Tetragonal Y5Fe8Ni2 from first principles

The starting structure is that of YFe2 (I-4), with the Fe on one of its sites replaced by Ni.

Method
VASP relaxed the atoms and the lattice in PBE, with PBE PAW potentials (Fe_pv, Ni_pv, Y_sv), a 520 eV cutoff, Gaussian smearing of 0.1 eV and 4×4×4 k-points along the computed cell's own vectors. The spins are collinear and spin–orbit coupling is left out, so no moment has an orbital part. An atom's moment is the part within a sphere round it, so the atoms' moments needn't add up to the cell's. In a test, such moments on V to Ni lay typically 0.2 to 0.4 μB from measured ordered moments.

Computing times, on virtual CPUs of a shared Intel Xeon server
Method | k-points | Work | Runs | Total CPU time
PBE (VASP) | 4×4×4 | 1 cell of 30 atoms, relaxed | 3 | 7.6 h
A total includes any relaxation, mostly from another method's geometry, and further runs for band edges, spin states, other properties or references, whose cells and meshes can differ.

The PBE formation energy is against the pure elements, each relaxed by the same method, and has no fitted corrections. In a test on known compounds, such values lay typically 0.05 eV per atom from measured enthalpies, and over 0.18 in one case of ten. It doesn't show whether the crystal is stable against other compounds.

Results
Property | Method and value
Net spin moment of the 30-atom cell | PBE gives 29.88 μB
Formation energy | PBE gives −0.137 eV/atom
Volume | PBE gives 16.05 Å³ per atom

In PBE the state given has antiparallel spins that don't cancel, and no gap or one of under 0.1 eV. Its spins started with sizes of 3 μB on Fe and 1.5 μB on Ni. The crystal was relaxed from a start with parallel spins. No other order was tried, so the true one is left open. The relaxation kept the symmetry of the atoms and their starting spins. Any distortions of under 0.02 Å were then averaged out.

Structure
The crystal is tetragonal, I-4 (No. 82), with a = 11.506 Å, c = 7.274 Å. These and the sites are of the conventional cell, and the computed one has 30 atoms.

Element | Site | Position | Spin moment in PBE (μB)
Fe | 8g | 0.0494, 0.5997, 0.1257 | 2.11
Fe | 8g | 0.3478, 0.1975, 0.1271 | 2.17
Fe | 8g | 0.2983, 0.3486, 0.3808 | 2.14
Fe | 8g | 0.2519, 0.0002, 0.1212 | 2.15
Ni | 8g | 0.0503, 0.1004, 0.6272 | 0.37
Y | 2a | 0, 0, 0 | −0.35
Y | 2d | 1/2, 0, 1/4 | −0.52
Y | 8g | 0.0982, 0.1973, 0.2544 | −0.42
Y | 8g | 0.2013, 0.3997, 0.0022 | −0.44